Ni4Cd4Bi (Immm)

Ni4Cd4Bi was modelled from Pd4Au4Bi (I4/mmm) by replacing Au by Cd, then replacing Pd by Ni.

The geometry is from r2SCAN (500 eV cutoff) under symmetry constraints. Single-point runs followed with the hybrid HSE06. Values from PBEsol and the machine-learned potential PET-OMat-S follow a separate relaxation.

Computing times, on virtual CPUs of a shared AMD EPYC server
Method | k-points | One run
r2SCAN | 9×9×9 | 1.8 min on 2 CPUs
PBEsol | 9×9×9 | 1.9 min on 2 CPUs
HSE06 | 9×9×9 | 74 s on 16 CPUs
PET-OMat-S | n/a | under 1 s on 1 CPU
One run is the wall time to compute the 9-atom cell from scratch, at fixed geometry with those k-points, plus any analysis of its bands, orbitals and charges, which differs between methods.

The cell's proportions changed by 32% as it relaxed. A machine-learned potential finds that this structure, once disturbed, distorts and gains at least 42 meV per atom. The properties listed below are for a state with no moment on Ni. HSE06 tends to make a metal's bands too wide and its moments too large, so a GGA is often nearer to measurement. The density of states is a broadened average over interpolated bands, and can be 20% or more from the value at the Fermi level itself. A review of the runs doubts the formation energy from HSE06, as the reference from which the result counts may be unsound.

data_Ni4Cd4Bi
_symmetry_space_group_name_H-M 'Immm'
_symmetry_Int_Tables_number 71
_cell_length_a 3.177
_cell_length_b 9.342
_cell_length_c 9.985
_cell_angle_alpha 90
_cell_angle_beta 90
_cell_angle_gamma 90
loop_
_atom_site_label
_atom_site_fract_x
_atom_site_fract_y
_atom_site_fract_z
Ni1 0 0.3111 0.322
Cd1 0 0.3265 0
Cd2 0 0 0.3082
Bi1 0 0 0

Formation energy (eV/atom): r2SCAN gives 0.197, PBEsol gives 0.138, PET-OMat-S gives 0.143
Volume per atom (Å³): r2SCAN gives 16.47, PBEsol gives 16.09, PET-OMat-S gives 17.16
Bulk modulus (GPa): PET-OMat-S gives 79
Density of states at E_F (states/eV per atom): r2SCAN gives 0.64, HSE06 gives 0.37, PBEsol gives 0.65
Highest phonon at Γ (cm⁻¹): PBEsol gives 191, PET-OMat-S gives 186

It has no band gap in r2SCAN, and the states at the Fermi level are mainly Ni d. It has none in HSE06 either.

At 0 K, PBEsol finds a vibration that is very soft or unstable. In r2SCAN it is unstable against its elements.